Orthorhombic Hf2PtSi3 from first principles

This crystal was built from Zr2NiSi3 (Fmmm) by replacing Zr by Hf, then replacing Ni by Pt.

Method
VASP relaxed the cell in r2SCAN, with PBE PAW potentials (Si, Hf_pv, Pt), a 450 eV cutoff, Gaussian smearing of 0.1 eV. That geometry also served for the hybrid HSE06 (VASP). A copy was also relaxed with the machine-learned potential PET-OMat-S.

Computing times, on virtual CPUs of a shared Intel Xeon server
Method | k-points | One run
r2SCAN (VASP) | 7×7×7 | not given
r2SCAN (GPAW) | 7×7×7 | 19 min on 8 CPUs
HSE06 (VASP) | 6×6×6 | not given
PET-OMat-S | n/a | under 1 s on 1 CPU
One run is the wall time to compute the 12-atom cell from scratch, at fixed geometry with those k-points, plus any analysis of its bands, orbitals and charges, which differs between methods. HSE06 (VASP) takes its exact exchange from every second k-point along each axis.

HSE06 tends to make a metal's bands too wide and its moments too large, so a GGA is often nearer to measurement. The density of states is a broadened average over interpolated bands, and can be 20% or more from the value at the Fermi level itself.

Structure
The crystal is orthorhombic (Fmmm). Its primitive cell in POSCAR format:
Hf2PtSi3
1.0
0 3.9549 6.8065
3.7011 0 6.8065
3.7011 3.9549 0
Si Pt Hf
6 2 4
Direct
0.1671 0.1671 0.8329
0.8329 0.8329 0.1671
0.6683 0.1645 0.8355
0.3317 0.8355 0.1645
0.1645 0.6683 0.3317
0.8355 0.3317 0.6683
0.3349 0.3349 0.6651
0.6651 0.6651 0.3349
0.25 0.25 0.25
0.75 0.75 0.75
0.7658 0.2342 0.2342
0.2342 0.7658 0.7658

Stability
At 0 K, PET-OMat-S finds no imaginary vibration in a supercell of 24 atoms.

Properties
Property | Method and value
Formation energy (eV/atom) | r2SCAN gives −0.715, PET-OMat-S gives −0.665
Volume per atom (Å³) | r2SCAN gives 16.61, PET-OMat-S gives 16.78
Bulk modulus (GPa) | PET-OMat-S gives 157
Density of states within 0.4 eV of E_F (states/eV per atom) | r2SCAN gives 0.29, HSE06 gives 0.23

It has no band gap in r2SCAN. It has none in HSE06 either.